Hexagonal Rb4KNaSb2 from first principles

The starting structure is a calculated one from the Open Quantum Materials Database.

Structure relaxed by r2SCAN in the program VASP. Also run on that structure: the hybrid HSE06 (VASP). Relaxed separately: PBEsol (GPAW) and the machine-learned potential PET-OMAD-S.

Computing times, on virtual CPUs of a shared Intel Xeon server
Method | k-points | One run
r2SCAN (VASP) | 8×8×4 | not given
r2SCAN (GPAW) | 8×8×4 | 7.9 min on 8 CPUs
PBEsol (GPAW) | 8×8×4 | 4.3 min on 2 CPUs
r2SCAN+D4 (VASP) | 8×8×4 | not given
HLE17 (VASP) | 8×8×4 | not given
B1WC (VASP) | 4×4×2 | not given
HSE06 (VASP) | 4×4×2 | not given
PET-OMAD-S | n/a | under 1 s on 1 CPU
One run is the wall time to compute the 8-atom cell from scratch, at fixed geometry with those k-points, plus any analysis of its bands, orbitals and charges, which differs between methods.

Spin-orbit coupling is left out of the properties listed below, though the crystal holds Sb. A review of the runs doubts the band gap from r2SCAN+D4 (VASP), as the smearing may have much effect on the result.

The crystal is hexagonal, P-6m2 (No. 187), with a = 5.975 Å, c = 11.481 Å. Its sites are Na 1d (1/3, 2/3, 1/2); K 1c (1/3, 2/3, 0); Rb 2i (2/3, 1/3, 0.3361), 2g (0, 0, 0.1655); Sb 1e (2/3, 1/3, 0), 1b (0, 0, 1/2).

Property | Method and value
Band gap (eV) | r2SCAN gives 0.52, HSE06 gives 0.69, PBEsol gives 0.19
Formation energy (eV/atom) | r2SCAN gives −0.534, PBEsol gives −0.392, PET-OMAD-S gives −0.389
Volume per atom (Å³) | r2SCAN gives 44.37, PBEsol gives 42.71, PET-OMAD-S gives 42.60
Bulk modulus (GPa) | PET-OMAD-S gives 12
Harmonic-mean electron mass (m_e) | r2SCAN gives 0.155
Harmonic-mean hole mass (m_e) | r2SCAN gives 1.44

In r2SCAN the gap is indirect; the valence edge is mainly Sb p; the conduction edge is mainly Sb s and Rb s.

At 0 K, PET-OMAD-S finds no imaginary vibration in a supercell of 32 atoms.